Relaxed structures: Cs3Rb2Br2I3

A uniaxial stress strained Cs3Rb2Br2I3 along [001]. Positive strain is tensile. Indices refer to the conventional cell of the ordered crystal (I4/mmm). The atoms and the rest of the lattice relaxed, so that the only stress is the imposed one.

Cs3Rb2Br2I3 (I4/mmm), +0.8% uniaxial strain along [001], relaxed in PBEsol (VASP):
{"group": "I4/mmm", "cell": {"a": 5.189, "c": 37.008}, "sites": [["Br", "4e", 0, 0, 0.301], ["Cs", "2a", 0, 0, 0], ["Cs", "4e", 0, 0, 0.2032], ["I", "2b", 0, 0, 0.5], ["I", "4e", 0, 0, 0.1022], ["Rb", "4e", 0, 0, 0.3966]]}

Cs3Rb2Br2I3 (I4/mmm), +1.6% uniaxial strain along [001], relaxed in PBEsol (VASP):
{"group": "I4/mmm", "cell": {"a": 5.185, "c": 37.301}, "sites": [["Br", "4e", 0, 0, 0.3008], ["Cs", "2a", 0, 0, 0], ["Cs", "4e", 0, 0, 0.2032], ["I", "2b", 0, 0, 0.5], ["I", "4e", 0, 0, 0.1022], ["Rb", "4e", 0, 0, 0.3964]]}

Cs3Rb2Br2I3 (I4/mmm), +2.4% uniaxial strain along [001], relaxed in PBEsol (VASP):
{"group": "I4/mmm", "cell": {"a": 5.182, "c": 37.595}, "sites": [["Br", "4e", 0, 0, 0.3006], ["Cs", "2a", 0, 0, 0], ["Cs", "4e", 0, 0, 0.2031], ["I", "2b", 0, 0, 0.5], ["I", "4e", 0, 0, 0.1023], ["Rb", "4e", 0, 0, 0.3963]]}

Cs3Rb2Br2I3 (I4/mmm), +2.4% uniaxial strain along [001], other dimensions held, relaxed in PBEsol (VASP):
{"group": "I4/mmm", "cell": {"a": 5.192, "c": 37.595}, "sites": [["Br", "4e", 0, 0, 0.3006], ["Cs", "2a", 0, 0, 0], ["Cs", "4e", 0, 0, 0.2031], ["I", "2b", 0, 0, 0.5], ["I", "4e", 0, 0, 0.1023], ["Rb", "4e", 0, 0, 0.3962]]}
